Relaxed structures: ZnCN2

Films of ZnCN2 with (110) faces were cut to different thicknesses. Each has the bulk's composition, and bare surfaces. The in-plane lattice was held at the bulk's, and all atoms relaxed.

ZnCN2 (I-42d), relaxed in r2SCAN+D3(BJ):
{"group": "I-42d", "cell": {"a": 8.696, "c": 5.437}, "sites": [["C", "8d", 0.0665, 0.25, 0.625], ["N", "16e", 0.0707, 0.1917, 0.8295], ["Zn", "8d", 0.0463, 0.75, 0.125]]}

The (110) surface of ZnCN2 (I-42d), 6.2 Å film, relaxed in HSE06:
16
Lattice="5.3656 0 0 -2.6828 6.3295 0 0 0 17.7587" pbc="T T F"
N 0.959 1.688 6.492
C 1.996 1.982 6.978
N 1.792 5.489 7.342
Zn 4.72 1.161 7.397
N 3.098 2.321 7.497
Zn 3.236 4.254 7.802
C 0.683 5.178 7.769
N -0.388 4.922 8.257
N -0.388 1.408 9.502
C 0.683 1.151 9.989
Zn 3.236 2.076 9.957
N 3.098 4.008 10.262
N 1.792 0.84 10.416
Zn -0.645 5.168 10.361
C 1.996 4.347 10.781
N 0.959 4.642 11.267

The (110) surface of ZnCN2 (I-42d), 6.2 Å film, relaxed in PBEsol:
16
Lattice="5.3949 0 0 -2.6975 6.2123 0 0 0 17.7587" pbc="T T F"
N 0.948 1.67 6.534
C 2.003 1.936 7.024
Zn 4.752 1.14 7.416
N 1.816 5.374 7.353
N 3.12 2.258 7.541
C 0.691 5.07 7.773
Zn 3.252 4.185 7.869
N -0.397 4.833 8.259
N -0.397 1.379 9.499
Zn 3.252 2.027 9.89
C 0.691 1.142 9.986
N 3.12 3.954 10.218
Zn -0.643 5.072 10.342
N 1.816 0.838 10.405
C 2.003 4.276 10.735
N 0.948 4.542 11.225

The (110) surface of ZnCN2 (I-42d), 6.2 Å film, relaxed in r2SCAN:
16
Lattice="5.4112 0 0 -2.7056 6.2128 0 0 0 17.7587" pbc="T T F"
N 0.965 1.669 6.538
C 2.012 1.933 7.032
N 1.807 5.373 7.335
Zn 4.771 1.144 7.419
N 3.122 2.251 7.554
C 0.69 5.071 7.758
Zn 3.257 4.192 7.865
N -0.391 4.833 8.245
N -0.391 1.38 9.514
Zn 3.257 2.02 9.894
C 0.69 1.142 10
N 3.122 3.961 10.205
Zn -0.64 5.069 10.34
N 1.807 0.84 10.424
C 2.012 4.28 10.727
N 0.965 4.544 11.22

The (110) surface of ZnCN2 (I-42d), 6.2 Å film, relaxed in r2SCAN+D3(BJ):
16
Lattice="5.4377 0 0 -2.7189 6.1491 0 0 0 17.7587" pbc="T T F"
N 0.974 1.65 6.555
C 2.025 1.903 7.045
N 1.809 5.306 7.331
Zn 4.799 1.137 7.423
N 3.137 2.216 7.565
C 0.69 5.01 7.755
Zn 3.273 4.159 7.878
N -0.393 4.781 8.24
N -0.393 1.368 9.519
Zn 3.273 1.99 9.88
C 0.69 1.139 10.004
N 3.137 3.933 10.194
Zn -0.639 5.012 10.336
N 1.809 0.843 10.427
C 2.025 4.246 10.713
N 0.974 4.499 11.204

The (110) surface of ZnCN2 (I-42d), 9.3 Å film, relaxed in HSE06:
24
Lattice="5.3656 0 0 -2.6828 6.3295 0 0 0 20.8649" pbc="T T F"
N 0.984 1.571 6.475
C 2.054 1.993 6.753
N 3.195 2.443 7.025
Zn 4.708 1.255 7.408
Zn 3.288 4.303 7.438
N 1.775 5.538 7.381
C 0.673 5.197 7.781
N -0.417 4.913 8.237
N -0.458 1.506 9.511
C 0.619 1.192 9.972
Zn -0.692 5.16 10.261
N 1.707 0.833 10.413
N 3.049 3.998 10.452
Zn 3.332 1.995 10.603
C 1.961 4.357 10.893
N 0.884 4.671 11.354
N 3.607 1.748 12.628
C -0.669 2.033 13.084
Zn 1.947 1.139 13.427
N 0.434 2.373 13.484
Zn 0.684 4.42 13.457
N -0.829 5.607 13.84
C -1.97 5.157 14.112
N 2.325 4.735 14.39

The (110) surface of ZnCN2 (I-42d), 9.3 Å film, relaxed in PBEsol:
24
Lattice="5.3949 0 0 -2.6975 6.2123 0 0 0 20.8649" pbc="T T F"
N 0.967 1.551 6.547
C 2.057 1.944 6.839
N 3.214 2.374 7.111
N 1.805 5.42 7.444
Zn 4.737 1.226 7.459
Zn 3.309 4.214 7.552
C 0.683 5.088 7.831
N -0.425 4.829 8.283
N -0.468 1.487 9.533
C 0.622 1.192 10.002
Zn -0.694 5.073 10.283
N 1.725 0.841 10.442
N 3.074 3.947 10.423
Zn 3.352 1.967 10.582
C 1.971 4.298 10.863
N 0.881 4.594 11.332
N 3.622 1.722 12.582
C -0.665 1.982 13.034
Zn 1.96 1.108 13.313
N 0.456 2.313 13.421
Zn 0.691 4.332 13.406
N -0.832 5.48 13.754
C -1.989 5.05 14.025
N 2.316 4.657 14.318

The (110) surface of ZnCN2 (I-42d), 9.3 Å film, relaxed in r2SCAN:
24
Lattice="5.4112 0 0 -2.7056 6.2128 0 0 0 20.8649" pbc="T T F"
N 0.978 1.547 6.549
C 2.06 1.935 6.856
N 3.209 2.36 7.144
N 1.797 5.413 7.436
Zn 4.755 1.224 7.461
Zn 3.31 4.211 7.568
C 0.681 5.088 7.824
N -0.422 4.832 8.274
N -0.45 1.496 9.546
C 0.631 1.201 10.017
Zn -0.689 5.081 10.282
N 3.078 3.96 10.397
N 1.726 0.853 10.467
Zn 3.37 1.975 10.583
C 1.984 4.308 10.847
N 0.903 4.603 11.319
N 3.637 1.726 12.59
C -0.672 1.982 13.041
Zn 1.958 1.105 13.296
N 0.444 2.307 13.428
Zn 0.697 4.33 13.403
N -0.85 5.466 13.721
C -1.998 5.041 14.009
N 2.331 4.654 14.316

The (110) surface of ZnCN2 (I-42d), 9.3 Å film, relaxed in r2SCAN+D3(BJ):
24
Lattice="5.4377 0 0 -2.7189 6.1491 0 0 0 20.8649" pbc="T T F"
N 0.977 1.538 6.577
C 2.063 1.903 6.898
N 3.212 2.313 7.202
Zn 4.781 1.208 7.479
N 1.802 5.344 7.462
Zn 3.323 4.162 7.633
C 0.683 5.028 7.843
N -0.424 4.786 8.291
N -0.438 1.492 9.561
C 0.642 1.207 10.037
Zn -0.684 5.035 10.295
N 3.095 3.939 10.372
N 1.736 0.864 10.493
Zn 3.394 1.961 10.569
C 2.001 4.281 10.828
N 0.921 4.567 11.304
N 3.655 1.712 12.574
C -0.677 1.954 13.022
Zn 1.963 1.088 13.232
N 0.443 2.269 13.403
Zn 0.702 4.282 13.386
N -0.867 5.387 13.663
C -2.015 4.978 13.967
N 2.337 4.613 14.288

The (110) surface of ZnCN2 (I-42d), 12.4 Å film, relaxed in HSE06:
32
Lattice="5.3656 0 0 -2.6828 6.3295 0 0 0 23.971" pbc="T T F"
N 0.984 1.468 6.465
C 2.057 1.895 6.724
N 3.202 2.349 6.972
Zn 4.705 1.166 7.399
Zn 3.304 4.208 7.376
N 1.79 5.44 7.351
C 0.688 5.09 7.743
N -0.402 4.796 8.193
N -0.476 1.416 9.498
C 0.618 1.105 9.924
Zn -0.674 5.081 10.206
N 1.72 0.746 10.32
N 3.076 3.907 10.453
Zn 3.327 1.88 10.625
C 1.993 4.29 10.874
N 0.914 4.634 11.318
N 3.596 1.695 12.653
C -0.689 2.039 13.097
Zn 0.645 4.45 13.346
N 0.393 2.422 13.518
N -0.963 5.584 13.651
Zn 2.009 1.248 13.765
C -2.064 5.225 14.047
N 2.207 4.913 14.473
N 2.281 1.534 15.778
C 3.371 1.24 16.228
N 4.473 0.889 16.62
Zn 0.621 2.121 16.595
Zn 2.022 5.163 16.572
N 0.519 3.981 16.999
C -0.625 4.435 17.247
N -1.698 4.862 17.506

The (110) surface of ZnCN2 (I-42d), 12.4 Å film, relaxed in PBEsol:
32
Lattice="5.3949 0 0 -2.6975 6.2123 0 0 0 23.971" pbc="T T F"
N 0.969 1.436 6.568
C 2.062 1.838 6.833
N 3.223 2.275 7.073
N 1.82 5.316 7.442
Zn 4.733 1.131 7.479
Zn 3.327 4.115 7.5
C 0.7 4.971 7.818
N -0.409 4.699 8.263
N -0.491 1.393 9.55
C 0.62 1.1 9.976
Zn -0.677 4.989 10.251
N 1.739 0.749 10.361
N 3.103 3.851 10.468
Zn 3.345 1.846 10.637
C 2.003 4.227 10.882
N 0.907 4.553 11.327
N 3.605 1.659 12.644
C -0.694 1.986 13.089
Zn 0.648 4.366 13.334
N 0.405 2.362 13.503
N -0.958 5.463 13.61
Zn 2.02 1.223 13.72
C -2.077 5.112 13.995
N 2.207 4.819 14.421
N 2.288 1.514 15.708
C 3.397 1.242 16.153
N 4.517 0.897 16.529
Zn 0.63 2.098 16.471
Zn 2.036 5.082 16.492
N 0.526 3.937 16.898
C -0.636 4.374 17.138
N -1.729 4.776 17.403

The (110) surface of ZnCN2 (I-42d), 12.4 Å film, relaxed in r2SCAN:
32
Lattice="5.4112 0 0 -2.7056 6.2128 0 0 0 23.971" pbc="T T F"
N 0.981 1.432 6.571
C 2.066 1.833 6.845
N 3.22 2.269 7.095
N 1.81 5.316 7.435
Zn 4.751 1.135 7.484
Zn 3.329 4.119 7.507
C 0.696 4.975 7.812
N -0.407 4.703 8.254
N -0.476 1.406 9.562
C 0.628 1.113 9.989
Zn -0.677 4.999 10.249
N 1.739 0.764 10.378
N 3.103 3.864 10.449
Zn 3.361 1.856 10.642
C 2.011 4.233 10.87
N 0.921 4.555 11.316
N 3.627 1.658 12.655
C -0.695 1.979 13.101
Zn 0.655 4.357 13.329
N 0.398 2.349 13.522
N -0.966 5.449 13.593
Zn 2.029 1.214 13.722
C -2.078 5.1 13.982
N 2.23 4.807 14.409
N 2.298 1.51 15.717
C 3.401 1.238 16.159
N 4.515 0.897 16.536
Zn 0.624 2.093 16.464
Zn 2.045 5.078 16.487
N 0.514 3.944 16.876
C -0.639 4.38 17.126
N -1.725 4.781 17.4

The (110) surface of ZnCN2 (I-42d), 12.4 Å film, relaxed in r2SCAN+D3(BJ):
32
Lattice="5.4377 0 0 -2.7189 6.1491 0 0 0 23.971" pbc="T T F"
N 0.983 1.439 6.617
C 2.072 1.825 6.895
N 3.228 2.251 7.148
Zn 4.776 1.145 7.519
N 1.813 5.271 7.475
Zn 3.343 4.099 7.564
C 0.696 4.936 7.845
N -0.411 4.674 8.283
N -0.47 1.419 9.593
C 0.635 1.134 10.02
Zn -0.678 4.965 10.276
N 1.747 0.788 10.408
N 3.119 3.852 10.454
Zn 3.382 1.851 10.649
C 2.023 4.212 10.87
N 0.929 4.519 11.315
N 3.648 1.63 12.656
C -0.696 1.937 13.101
Zn 0.663 4.298 13.322
N 0.401 2.297 13.517
N -0.972 5.361 13.563
Zn 2.041 1.184 13.695
C -2.084 5.016 13.951
N 2.249 4.73 14.378
N 2.308 1.475 15.688
C 3.415 1.213 16.126
Zn 0.625 2.05 16.407
N 4.532 0.878 16.496
Zn 2.057 5.004 16.452
N 0.509 3.898 16.823
C -0.647 4.324 17.076
N -1.736 4.71 17.354

The (110) surface of ZnCN2 (I-42d), 15.5 Å film, relaxed in HSE06:
40
Lattice="5.3656 0 0 -2.6828 6.3295 0 0 0 27.0771" pbc="T T F"
N 0.987 1.53 6.444
C 2.061 1.958 6.696
N 3.207 2.412 6.938
Zn 3.31 4.273 7.335
N 1.796 5.504 7.317
Zn 4.707 1.231 7.377
C 0.694 5.151 7.706
N -0.396 4.855 8.154
N -0.482 1.471 9.478
C 0.614 1.158 9.898
Zn -0.666 5.137 10.165
N 1.717 0.798 10.287
N 3.089 3.96 10.428
Zn 3.322 1.928 10.613
C 2.006 4.352 10.839
N 0.927 4.706 11.277
N 3.583 1.746 12.643
C -0.689 2.089 13.057
Zn 0.662 4.489 13.295
N 0.405 2.472 13.44
N -0.937 5.637 13.638
Zn 2.004 1.325 13.783
C -2.03 5.254 14.02
N 2.241 4.91 14.434
N 2.268 1.541 15.8
C 3.348 1.187 16.238
Zn 1.98 5.092 16.464
N 4.43 0.796 16.649
N 0.376 3.963 16.79
Zn 0.676 1.973 16.912
C -0.727 4.323 17.179
N -1.824 4.636 17.6
N 0.945 1.69 18.923
C 2.036 1.986 19.371
Zn 4.651 1.108 19.742
Zn 3.365 4.396 19.7
N 3.137 2.339 19.76
N 1.865 5.577 20.14
C 0.719 5.123 20.381
N -0.355 4.695 20.633

The (110) surface of ZnCN2 (I-42d), 15.5 Å film, relaxed in PBEsol:
40
Lattice="5.3949 0 0 -2.6975 6.2123 0 0 0 27.0771" pbc="T T F"
N 0.972 1.503 6.577
C 2.066 1.906 6.835
N 3.229 2.343 7.065
N 1.826 5.384 7.436
Zn 4.735 1.201 7.488
Zn 3.334 4.184 7.486
C 0.706 5.036 7.81
N -0.402 4.761 8.252
N -0.498 1.452 9.559
C 0.615 1.157 9.98
Zn -0.668 5.048 10.238
N 1.736 0.805 10.356
N 3.116 3.907 10.473
Zn 3.339 1.897 10.657
C 2.017 4.294 10.876
N 0.921 4.632 11.314
N 3.59 1.714 12.665
C -0.694 2.039 13.076
Zn 0.666 4.411 13.31
N 0.418 2.415 13.446
N -0.931 5.522 13.631
Zn 2.014 1.305 13.768
C -2.043 5.145 14.001
N 2.241 4.82 14.412
N 2.27 1.526 15.763
C 3.366 1.188 16.201
Zn 1.99 5.004 16.421
N 4.465 0.801 16.604
N 0.387 3.911 16.721
Zn 0.68 1.942 16.839
C -0.734 4.263 17.097
N -1.847 4.558 17.518
N 0.946 1.655 18.825
C 2.055 1.93 19.268
Zn 4.683 1.078 19.591
N 3.175 2.278 19.641
Zn 3.386 4.307 19.589
N 1.88 5.449 20.012
C 0.717 5.012 20.242
N -0.377 4.609 20.5

The (110) surface of ZnCN2 (I-42d), 15.5 Å film, relaxed in r2SCAN:
40
Lattice="5.4112 0 0 -2.7056 6.2128 0 0 0 27.0771" pbc="T T F"
N 0.982 1.492 6.58
C 2.069 1.894 6.846
N 3.224 2.33 7.087
N 1.816 5.377 7.431
Zn 4.751 1.199 7.493
Zn 3.335 4.182 7.492
C 0.702 5.033 7.803
N -0.401 4.758 8.243
N -0.484 1.462 9.572
C 0.622 1.168 9.991
Zn -0.669 5.056 10.235
N 1.737 0.817 10.37
N 3.116 3.919 10.456
Zn 3.354 1.905 10.661
C 2.024 4.301 10.865
N 0.935 4.637 11.304
N 3.612 1.713 12.676
C -0.694 2.035 13.088
Zn 0.671 4.406 13.306
N 0.412 2.406 13.461
N -0.941 5.513 13.616
Zn 2.024 1.3 13.771
C -2.047 5.141 13.99
N 2.259 4.82 14.401
N 2.287 1.53 15.773
C 3.377 1.194 16.212
Zn 2.001 5.012 16.416
N 4.469 0.813 16.621
N 0.384 3.924 16.707
Zn 0.684 1.95 16.843
C -0.73 4.275 17.086
N -1.837 4.569 17.505
N 0.951 1.652 18.834
C 2.055 1.927 19.274
Zn 4.688 1.075 19.585
N 3.169 2.271 19.646
Zn 3.399 4.305 19.584
N 1.871 5.437 19.99
C 0.716 5.001 20.231
N -0.371 4.599 20.497

The (110) surface of ZnCN2 (I-42d), 15.5 Å film, relaxed in r2SCAN+D3(BJ):
40
Lattice="5.4377 0 0 -2.7189 6.1491 0 0 0 27.0771" pbc="T T F"
N 0.981 1.478 6.641
C 2.072 1.864 6.913
N 3.229 2.29 7.158
Zn 4.775 1.188 7.545
N 1.819 5.311 7.488
Zn 3.348 4.139 7.565
C 0.701 4.973 7.852
N -0.407 4.71 8.287
N -0.479 1.46 9.619
C 0.629 1.175 10.038
Zn -0.67 5.01 10.275
N 1.745 0.829 10.415
N 3.132 3.896 10.478
Zn 3.376 1.889 10.685
C 2.036 4.271 10.882
N 0.943 4.595 11.318
N 3.636 1.686 12.694
C -0.693 1.997 13.103
Zn 0.679 4.354 13.314
N 0.416 2.361 13.471
N -0.944 5.436 13.606
Zn 2.038 1.28 13.763
C -2.052 5.071 13.974
N 2.277 4.761 14.383
N 2.303 1.521 15.759
C 3.395 1.196 16.195
Zn 2.016 4.964 16.392
N 4.491 0.821 16.599
N 0.385 3.903 16.662
Zn 0.689 1.935 16.802
C -0.73 4.25 17.039
N -1.838 4.535 17.459
N 0.953 1.636 18.79
C 2.06 1.899 19.225
Zn 4.708 1.065 19.512
Zn 3.415 4.262 19.532
N 3.178 2.236 19.589
N 1.87 5.365 19.92
C 0.713 4.939 20.164
N -0.378 4.553 20.436
